Relaxed structures: TiPt3

In TiPt3, one Pt atom in 24 was replaced by Mn, Sn or Ir. All runs used one cell of 32 atoms, in which the atoms and the lattice relaxed.

Mn substituting for Pt in TiPt3 (Pm-3m), 1 in 24, spin-polarized, relaxed in r2SCAN:
{"group": "P4/mmm", "cell": {"a": 7.842, "c": 7.822}, "sites": [["Mn", "1a", 0, 0, 0], ["Pt", "1b", 0, 0, 0.5], ["Pt", "1c", 0.5, 0.5, 0], ["Pt", "1d", 0.5, 0.5, 0.5], ["Pt", "2e", 0, 0.5, 0.5], ["Pt", "2f", 0, 0.5, 0], ["Pt", "8s", 0, 0.2491, 0.2447], ["Pt", "8t", 0.2493, 0.5, 0.2519], ["Ti", "4j", 0.2517, 0.2517, 0], ["Ti", "4k", 0.2491, 0.2491, 0.5]]}

Mn substituting for Pt in TiPt3 (Pm-3m), 1 in 24, spin-polarized, relaxed in PBEsol:
{"group": "P4/mmm", "cell": {"a": 7.78, "c": 7.786}, "sites": [["Mn", "1a", 0, 0, 0], ["Pt", "1b", 0, 0, 0.5], ["Pt", "1c", 0.5, 0.5, 0], ["Pt", "1d", 0.5, 0.5, 0.5], ["Pt", "2e", 0, 0.5, 0.5], ["Pt", "2f", 0, 0.5, 0], ["Pt", "8s", 0, 0.2484, 0.245], ["Pt", "8t", 0.2496, 0.5, 0.2512], ["Ti", "4j", 0.2468, 0.2468, 0], ["Ti", "4k", 0.2497, 0.2497, 0.5]]}

Mn substituting for Pt in TiPt3 (Pm-3m), 1 in 24, spin-polarized, relaxed in HSE06:
{"group": "P4/mmm", "cell": {"a": 7.828, "c": 7.814}, "sites": [["Mn", "1a", 0, 0, 0], ["Pt", "1b", 0, 0, 0.5], ["Pt", "1c", 0.5, 0.5, 0], ["Pt", "1d", 0.5, 0.5, 0.5], ["Pt", "2e", 0, 0.5, 0.5], ["Pt", "2f", 0, 0.5, 0], ["Pt", "8s", 0, 0.25, 0.2469], ["Pt", "8t", 0.2488, 0.5, 0.254], ["Ti", "4j", 0.2558, 0.2558, 0], ["Ti", "4k", 0.2494, 0.2494, 0.5]]}

Sn substituting for Pt in TiPt3 (Pm-3m), 1 in 24, relaxed in r2SCAN:
{"group": "P4/mmm", "cell": {"a": 7.904, "c": 7.814}, "sites": [["Pt", "1b", 0, 0, 0.5], ["Pt", "1c", 0.5, 0.5, 0], ["Pt", "1d", 0.5, 0.5, 0.5], ["Pt", "2e", 0, 0.5, 0.5], ["Pt", "2f", 0, 0.5, 0], ["Pt", "8s", 0, 0.253, 0.2487], ["Pt", "8t", 0.2498, 0.5, 0.2514], ["Sn", "1a", 0, 0, 0], ["Ti", "4j", 0.2611, 0.2611, 0], ["Ti", "4k", 0.2483, 0.2483, 0.5]]}

Sn substituting for Pt in TiPt3 (Pm-3m), 1 in 24, relaxed in PBEsol:
{"group": "P4/mmm", "cell": {"a": 7.855, "c": 7.781}, "sites": [["Pt", "1b", 0, 0, 0.5], ["Pt", "1c", 0.5, 0.5, 0], ["Pt", "1d", 0.5, 0.5, 0.5], ["Pt", "2e", 0, 0.5, 0.5], ["Pt", "2f", 0, 0.5, 0], ["Pt", "8s", 0, 0.2532, 0.2495], ["Pt", "8t", 0.2499, 0.5, 0.2512], ["Sn", "1a", 0, 0, 0], ["Ti", "4j", 0.2604, 0.2604, 0], ["Ti", "4k", 0.2485, 0.2485, 0.5]]}

Sn substituting for Pt in TiPt3 (Pm-3m), 1 in 24, relaxed in HSE06:
{"group": "P4/mmm", "cell": {"a": 7.887, "c": 7.775}, "sites": [["Pt", "1b", 0, 0, 0.5], ["Pt", "1c", 0.5, 0.5, 0], ["Pt", "1d", 0.5, 0.5, 0.5], ["Pt", "2e", 0, 0.5, 0.5], ["Pt", "2f", 0, 0.5, 0], ["Pt", "8s", 0, 0.2534, 0.2475], ["Pt", "8t", 0.2497, 0.5, 0.2514], ["Sn", "1a", 0, 0, 0], ["Ti", "4j", 0.2614, 0.2614, 0], ["Ti", "4k", 0.2472, 0.2472, 0.5]]}

Ir substituting for Pt in TiPt3 (Pm-3m), 1 in 24, relaxed in r2SCAN:
{"group": "P4/mmm", "cell": {"a": 7.825, "c": 7.855}, "sites": [["Ir", "1a", 0, 0, 0], ["Pt", "1b", 0, 0, 0.5], ["Pt", "1c", 0.5, 0.5, 0], ["Pt", "1d", 0.5, 0.5, 0.5], ["Pt", "2e", 0, 0.5, 0.5], ["Pt", "2f", 0, 0.5, 0], ["Pt", "8s", 0, 0.2493, 0.2495], ["Pt", "8t", 0.2501, 0.5, 0.2502], ["Ti", "4j", 0.2463, 0.2463, 0], ["Ti", "4k", 0.2502, 0.2502, 0.5]]}

Ir substituting for Pt in TiPt3 (Pm-3m), 1 in 24, relaxed in PBEsol:
{"group": "P4/mmm", "cell": {"a": 7.783, "c": 7.812}, "sites": [["Ir", "1a", 0, 0, 0], ["Pt", "1b", 0, 0, 0.5], ["Pt", "1c", 0.5, 0.5, 0], ["Pt", "1d", 0.5, 0.5, 0.5], ["Pt", "2e", 0, 0.5, 0.5], ["Pt", "2f", 0, 0.5, 0], ["Pt", "8s", 0, 0.2493, 0.2495], ["Pt", "8t", 0.2501, 0.5, 0.2501], ["Ti", "4j", 0.2466, 0.2466, 0], ["Ti", "4k", 0.2501, 0.2501, 0.5]]}

Ir substituting for Pt in TiPt3 (Pm-3m), 1 in 24, relaxed in HSE06:
{"group": "P4/mmm", "cell": {"a": 7.801, "c": 7.829}, "sites": [["Ir", "1a", 0, 0, 0], ["Pt", "1b", 0, 0, 0.5], ["Pt", "1c", 0.5, 0.5, 0], ["Pt", "1d", 0.5, 0.5, 0.5], ["Pt", "2e", 0, 0.5, 0.5], ["Pt", "2f", 0, 0.5, 0], ["Pt", "8s", 0, 0.2492, 0.2496], ["Pt", "8t", 0.2501, 0.5, 0.2503], ["Ti", "4j", 0.246, 0.246, 0], ["Ti", "4k", 0.2504, 0.2504, 0.5]]}
